Relaxed structures: InAlP2

Biaxial strain was applied to InAlP2 in the (001) plane. Positive strain is tensile. The atoms and the rest of the lattice relaxed, so that the only stress is the imposed one.

InAlP2 (P-4m2), relaxed in rVV10 (Quantum ESPRESSO):
{"group": "P-4m2", "cell": {"a": 4.061, "c": 11.517}, "sites": [["Al", "2g", 0, 0.5, 0.8846], ["In", "2g", 0, 0.5, 0.3651], ["P", "1a", 0, 0, 0], ["P", "1d", 0, 0, 0.5], ["P", "2f", 0.5, 0.5, 0.2285]]}

InAlP2 (P-4m2), -1% biaxial strain in the (001) plane, relaxed in PBEsol (VASP):
{"group": "P-4m2", "cell": {"a": 3.97, "c": 11.459}, "sites": [["Al", "2g", 0, 0.5, 0.884], ["In", "2g", 0, 0.5, 0.3658], ["P", "1a", 0, 0, 0], ["P", "1d", 0, 0, 0.5], ["P", "2f", 0.5, 0.5, 0.2301]]}

InAlP2 (P-4m2), -1% biaxial strain in the (001) plane, relaxed in rVV10 (Quantum ESPRESSO):
{"group": "P-4m2", "cell": {"a": 4.02, "c": 11.635}, "sites": [["Al", "2g", 0, 0.5, 0.8845], ["In", "2g", 0, 0.5, 0.3653], ["P", "1a", 0, 0, 0], ["P", "1d", 0, 0, 0.5], ["P", "2f", 0.5, 0.5, 0.2288]]}

InAlP2 (P-4m2), +1% biaxial strain in the (001) plane, relaxed in PBEsol (VASP):
{"group": "P-4m2", "cell": {"a": 4.051, "c": 11.208}, "sites": [["Al", "2g", 0, 0.5, 0.8844], ["In", "2g", 0, 0.5, 0.3654], ["P", "1a", 0, 0, 0], ["P", "1d", 0, 0, 0.5], ["P", "2f", 0.5, 0.5, 0.2294]]}

InAlP2 (P-4m2), +1% biaxial strain in the (001) plane, relaxed in rVV10 (Quantum ESPRESSO):
{"group": "P-4m2", "cell": {"a": 4.102, "c": 11.396}, "sites": [["Al", "2g", 0, 0.5, 0.8847], ["In", "2g", 0, 0.5, 0.365], ["P", "1a", 0, 0, 0], ["P", "1d", 0, 0, 0.5], ["P", "2f", 0.5, 0.5, 0.2283]]}

InAlP2 (P-4m2), +2% biaxial strain in the (001) plane, relaxed in PBEsol (VASP):
{"group": "P-4m2", "cell": {"a": 4.091, "c": 11.078}, "sites": [["Al", "2g", 0, 0.5, 0.8846], ["In", "2g", 0, 0.5, 0.3652], ["P", "1a", 0, 0, 0], ["P", "1d", 0, 0, 0.5], ["P", "2f", 0.5, 0.5, 0.229]]}

InAlP2 (P-4m2), +2% biaxial strain in the (001) plane, relaxed in rVV10 (Quantum ESPRESSO):
{"group": "P-4m2", "cell": {"a": 4.142, "c": 11.273}, "sites": [["Al", "2g", 0, 0.5, 0.8849], ["In", "2g", 0, 0.5, 0.3649], ["P", "1a", 0, 0, 0], ["P", "1d", 0, 0, 0.5], ["P", "2f", 0.5, 0.5, 0.2279]]}

InAlP2 (P-4m2), +2% biaxial strain in the (001) plane, other dimensions held, relaxed in PBEsol (VASP):
{"group": "P-4m2", "cell": {"a": 4.091, "c": 11.339}, "sites": [["Al", "2g", 0, 0.5, 0.8842], ["In", "2g", 0, 0.5, 0.3656], ["P", "1a", 0, 0, 0], ["P", "1d", 0, 0, 0.5], ["P", "2f", 0.5, 0.5, 0.2298]]}

InAlP2 (P-4m2), +2% biaxial strain in the (001) plane, other dimensions held, relaxed in rVV10 (Quantum ESPRESSO):
{"group": "P-4m2", "cell": {"a": 4.142, "c": 11.515}, "sites": [["Al", "2g", 0, 0.5, 0.8846], ["In", "2g", 0, 0.5, 0.3651], ["P", "1a", 0, 0, 0], ["P", "1d", 0, 0, 0.5], ["P", "2f", 0.5, 0.5, 0.2285]]}
